Relaxed structures: Ga5AlP6

In Ga5AlP6, every P atom was replaced by N, As or Sb. Each began in the structure of Ga5AlP6, and the atoms and the lattice relaxed within its symmetry.

Ga5AlAs6 (Pm), held on the lattice of Ga5AlP6, relaxed in PBEsol (VASP):
{"group": "Pm", "cell": {"a": 6.664, "b": 3.851, "c": 9.428, "beta": 90.03}, "sites": [["Al", "1a", 0.9993, 0, 0], ["As", "1a", 0.0001, 0, 0.2506], ["As", "1a", 0.3332, 0, 0.9168], ["As", "1a", 0.6668, 0, 0.5828], ["As", "1b", 0.1674, 0.5, 0.5839], ["As", "1b", 0.4998, 0.5, 0.2498], ["As", "1b", 0.833, 0.5, 0.9162], ["Ga", "1a", 0.3341, 0, 0.6669], ["Ga", "1a", 0.6663, 0, 0.3331], ["Ga", "1b", 0.1667, 0.5, 0.3341], ["Ga", "1b", 0.4999, 0.5, 0.9998], ["Ga", "1b", 0.8334, 0.5, 0.666]]}
